Relaxed structures: RuPtNi2Si4

A uniaxial stress strained RuPtNi2Si4 along [100]. Positive strain is tensile. Indices refer to the conventional cell of the ordered crystal (Pm). The atoms and the rest of the lattice relaxed, so that the only stress is the imposed one.

RuPtNi2Si4 (Pm), relaxed in PBE (VASP):
{"group": "Pm", "cell": {"a": 5.522, "b": 3.197, "c": 6.089, "beta": 90.08}, "sites": [["Ni", "1a", 0.2458, 0, 0.8033], ["Ni", "1b", 0.7512, 0.5, 0.3029], ["Pt", "1b", 0.2548, 0.5, 0.1914], ["Ru", "1a", 0.7439, 0, 0.6895], ["Si", "1a", 0.0615, 0, 0.4386], ["Si", "1a", 0.5813, 0, 0.0651], ["Si", "1b", 0.4328, 0.5, 0.5751], ["Si", "1b", 0.9287, 0.5, 0.934]]}

RuPtNi2Si4 (Pm), -1.5% uniaxial strain along [100], relaxed in PBE (VASP):
{"group": "Pm", "cell": {"a": 5.439, "b": 3.252, "c": 6.079, "beta": 90.13}, "sites": [["Ni", "1a", 0.2454, 0, 0.803], ["Ni", "1b", 0.7514, 0.5, 0.3032], ["Pt", "1b", 0.2548, 0.5, 0.1922], ["Ru", "1a", 0.7436, 0, 0.6903], ["Si", "1a", 0.0617, 0, 0.436], ["Si", "1a", 0.582, 0, 0.0666], ["Si", "1b", 0.433, 0.5, 0.5779], ["Si", "1b", 0.9282, 0.5, 0.9308]]}

RuPtNi2Si4 (Pm), +1.5% uniaxial strain along [100], relaxed in PBE (VASP):
{"group": "Pm", "cell": {"a": 5.604, "b": 3.162, "c": 6.082, "beta": 90.08}, "sites": [["Ni", "1a", 0.2463, 0, 0.8034], ["Ni", "1b", 0.751, 0.5, 0.3025], ["Pt", "1b", 0.2545, 0.5, 0.191], ["Ru", "1a", 0.7441, 0, 0.6889], ["Si", "1a", 0.0613, 0, 0.4403], ["Si", "1a", 0.5806, 0, 0.0643], ["Si", "1b", 0.4334, 0.5, 0.5737], ["Si", "1b", 0.9288, 0.5, 0.936]]}

RuPtNi2Si4 (Pm), +3% uniaxial strain along [100], relaxed in PBE (VASP):
{"group": "Pm", "cell": {"a": 5.687, "b": 3.134, "c": 6.069, "beta": 90.13}, "sites": [["Ni", "1a", 0.2468, 0, 0.8034], ["Ni", "1b", 0.7507, 0.5, 0.302], ["Pt", "1b", 0.254, 0.5, 0.1909], ["Ru", "1a", 0.7446, 0, 0.6881], ["Si", "1a", 0.0609, 0, 0.4416], ["Si", "1a", 0.5799, 0, 0.0636], ["Si", "1b", 0.4345, 0.5, 0.5729], ["Si", "1b", 0.9286, 0.5, 0.9375]]}

RuPtNi2Si4 (Pm), +3% uniaxial strain along [100], other dimensions held, relaxed in PBE (VASP):
{"group": "Pm", "cell": {"a": 5.687, "b": 3.197, "c": 6.089, "beta": 90.09}, "sites": [["Ni", "1a", 0.248, 0, 0.8029], ["Ni", "1b", 0.7494, 0.5, 0.3015], ["Pt", "1b", 0.2526, 0.5, 0.1919], ["Ru", "1a", 0.7454, 0, 0.6886], ["Si", "1a", 0.0612, 0, 0.4396], ["Si", "1a", 0.5793, 0, 0.0649], ["Si", "1b", 0.4357, 0.5, 0.5747], ["Si", "1b", 0.9284, 0.5, 0.9359]]}
